Relaxed structures: Fe6SnSi

In Fe6SnSi, one Sn atom in 4 was replaced by Ge or Sb. All runs used one cell of 32 atoms, in which the atoms and the lattice relaxed.

Ge substituting for Sn in Fe6SnSi (P4/mmm), 1 in 4, spin-polarized, relaxed in PBEsol:
{"group": "I4/mmm", "cell": {"a": 7.938, "c": 11.696}, "sites": [["Fe", "4d", 0, 0.5, 0.25], ["Fe", "4e", 0, 0, 0.2504], ["Fe", "8h", 0.2485, 0.2485, 0], ["Fe", "16n", 0, 0.2426, 0.1307], ["Fe", "16n", 0, 0.251, 0.3633], ["Ge", "2a", 0, 0, 0], ["Si", "8f", 0.25, 0.25, 0.25], ["Sn", "2b", 0, 0, 0.5], ["Sn", "4c", 0, 0.5, 0]]}

Sb substituting for Sn in Fe6SnSi (P4/mmm), 1 in 4, spin-polarized, relaxed in PBEsol:
{"group": "I4/mmm", "cell": {"a": 7.924, "c": 11.943}, "sites": [["Fe", "4d", 0, 0.5, 0.25], ["Fe", "4e", 0, 0, 0.2514], ["Fe", "8h", 0.2489, 0.2489, 0.5], ["Fe", "16n", 0, 0.2486, 0.1351], ["Fe", "16n", 0, 0.2504, 0.364], ["Sb", "2a", 0, 0, 0], ["Si", "8f", 0.25, 0.25, 0.25], ["Sn", "2b", 0, 0, 0.5], ["Sn", "4c", 0, 0.5, 0]]}
